Relaxed structures: BaS

Hydrostatic pressure was applied to BaS. The atoms and the lattice relaxed at each pressure.

BaS (Fm-3m), at 2 GPa, relaxed in PBEsol (Quantum ESPRESSO):
{"group": "Fm-3m", "cell": {"a": 6.259}, "sites": [["Ba", "4a", 0, 0, 0], ["S", "4b", 0, 0, 0.5]]}

BaS (Fm-3m), at 2 GPa, relaxed in PBE (VASP):
{"group": "Fm-3m", "cell": {"a": 6.335}, "sites": [["Ba", "4a", 0, 0, 0], ["S", "4b", 0, 0, 0.5]]}

BaS (Fm-3m), at 2 GPa, relaxed in rSCAN (GPAW):
{"group": "Fm-3m", "cell": {"a": 6.344}, "sites": [["Ba", "4a", 0, 0, 0], ["S", "4b", 0, 0, 0.5]]}

BaS (Fm-3m), at 4 GPa, relaxed in PBEsol (Quantum ESPRESSO):
{"group": "Fm-3m", "cell": {"a": 6.189}, "sites": [["Ba", "4a", 0, 0, 0], ["S", "4b", 0, 0, 0.5]]}

BaS (Fm-3m), at 4 GPa, relaxed in PBE (VASP):
{"group": "Fm-3m", "cell": {"a": 6.258}, "sites": [["Ba", "4a", 0, 0, 0], ["S", "4b", 0, 0, 0.5]]}

BaS (Fm-3m), at 4 GPa, relaxed in rSCAN (GPAW):
{"group": "Fm-3m", "cell": {"a": 6.272}, "sites": [["Ba", "4a", 0, 0, 0], ["S", "4b", 0, 0, 0.5]]}

BaS (Fm-3m), at 6 GPa, relaxed in PBE (VASP):
{"group": "Fm-3m", "cell": {"a": 6.192}, "sites": [["Ba", "4a", 0, 0, 0], ["S", "4b", 0, 0, 0.5]]}

BaS (Fm-3m), at 6 GPa, relaxed in rSCAN (GPAW):
{"group": "Fm-3m", "cell": {"a": 6.208}, "sites": [["Ba", "4a", 0, 0, 0], ["S", "4b", 0, 0, 0.5]]}
